Relaxed structures: Ba3AlO

In Ba3AlO, a fraction x of the Ba atoms was replaced by Sr. Every composition used one cell of 5 atoms with 3 of these sites, and the atoms and the lattice relaxed.

Ba3AlO (Pm-3m), unstable to distortion according to a learned potential, relaxed in PBEsol (our DFT code):
{"group": "Pm-3m", "cell": {"a": 5.383}, "sites": [["Al", "1a", 0, 0, 0], ["Ba", "3c", 0, 0.5, 0.5], ["O", "1b", 0.5, 0.5, 0.5]]}

Ba3AlO (Pm-3m), unstable to distortion according to a learned potential, relaxed in PBEsol+D3 (GPAW):
{"group": "Pm-3m", "cell": {"a": 5.381}, "sites": [["Al", "1a", 0, 0, 0], ["Ba", "3c", 0, 0.5, 0.5], ["O", "1b", 0.5, 0.5, 0.5]]}

Ba3AlO (Pm-3m), unstable to distortion according to a learned potential, relaxed in r2SCAN+rVV10 (our DFT code):
{"group": "Pm-3m", "cell": {"a": 5.439}, "sites": [["Al", "1a", 0, 0, 0], ["Ba", "3c", 0, 0.5, 0.5], ["O", "1b", 0.5, 0.5, 0.5]]}

Ba3AlO (Pm-3m), unstable to distortion according to a learned potential, relaxed in HSE06 (our DFT code):
{"group": "Pm-3m", "cell": {"a": 5.472}, "sites": [["Al", "1a", 0, 0, 0], ["Ba", "3c", 0, 0.5, 0.5], ["O", "1b", 0.5, 0.5, 0.5]]}

Ba3AlO (Pm-3m), unstable to distortion according to a learned potential, relaxed in LDA (SIESTA):
{"group": "Pm-3m", "cell": {"a": 5.326}, "sites": [["Al", "1a", 0, 0, 0], ["Ba", "3c", 0, 0.5, 0.5], ["O", "1b", 0.5, 0.5, 0.5]]}

Ba2SrAlO (P4/mmm), relaxed in PBEsol+D3 (GPAW):
{"group": "P4/mmm", "cell": {"a": 5.446, "c": 4.978}, "sites": [["Al", "1a", 0, 0, 0], ["Ba", "2e", 0, 0.5, 0.5], ["O", "1d", 0.5, 0.5, 0.5], ["Sr", "1c", 0.5, 0.5, 0]]}

Ba2SrAlO (P4/mmm), relaxed in r2SCAN+rVV10 (our DFT code):
{"group": "P4/mmm", "cell": {"a": 5.49, "c": 5.072}, "sites": [["Al", "1a", 0, 0, 0], ["Ba", "2e", 0, 0.5, 0.5], ["O", "1d", 0.5, 0.5, 0.5], ["Sr", "1c", 0.5, 0.5, 0]]}

BaSr2AlO (P4/mmm), relaxed in PBEsol (our DFT code):
{"group": "P4/mmm", "cell": {"a": 5.098, "c": 5.404}, "sites": [["Al", "1a", 0, 0, 0], ["Ba", "1c", 0.5, 0.5, 0], ["O", "1d", 0.5, 0.5, 0.5], ["Sr", "2e", 0, 0.5, 0.5]]}

BaSr2AlO (P4/mmm), relaxed in PBEsol+D3 (GPAW):
{"group": "P4/mmm", "cell": {"a": 5.068, "c": 5.416}, "sites": [["Al", "1a", 0, 0, 0], ["Ba", "1c", 0.5, 0.5, 0], ["O", "1d", 0.5, 0.5, 0.5], ["Sr", "2e", 0, 0.5, 0.5]]}

BaSr2AlO (P4/mmm), relaxed in r2SCAN+rVV10 (our DFT code):
{"group": "P4/mmm", "cell": {"a": 5.142, "c": 5.451}, "sites": [["Al", "1a", 0, 0, 0], ["Ba", "1c", 0.5, 0.5, 0], ["O", "1d", 0.5, 0.5, 0.5], ["Sr", "2e", 0, 0.5, 0.5]]}

BaSr2AlO (P4/mmm), relaxed in HSE06 (our DFT code):
{"group": "P4/mmm", "cell": {"a": 5.168, "c": 5.489}, "sites": [["Al", "1a", 0, 0, 0], ["Ba", "1c", 0.5, 0.5, 0], ["O", "1d", 0.5, 0.5, 0.5], ["Sr", "2e", 0, 0.5, 0.5]]}

BaSr2AlO (P4/mmm), relaxed in LDA (SIESTA):
{"group": "P4/mmm", "cell": {"a": 5.025, "c": 5.36}, "sites": [["Al", "1a", 0, 0, 0], ["Ba", "1c", 0.5, 0.5, 0], ["O", "1d", 0.5, 0.5, 0.5], ["Sr", "2e", 0, 0.5, 0.5]]}

Sr3AlO (Pm-3m), relaxed in PBEsol+D3 (GPAW):
{"group": "Pm-3m", "cell": {"a": 5.089}, "sites": [["Al", "1a", 0, 0, 0], ["O", "1b", 0.5, 0.5, 0.5], ["Sr", "3c", 0, 0.5, 0.5]]}

Sr3AlO (Pm-3m), relaxed in r2SCAN+rVV10 (our DFT code):
{"group": "Pm-3m", "cell": {"a": 5.147}, "sites": [["Al", "1a", 0, 0, 0], ["O", "1b", 0.5, 0.5, 0.5], ["Sr", "3c", 0, 0.5, 0.5]]}
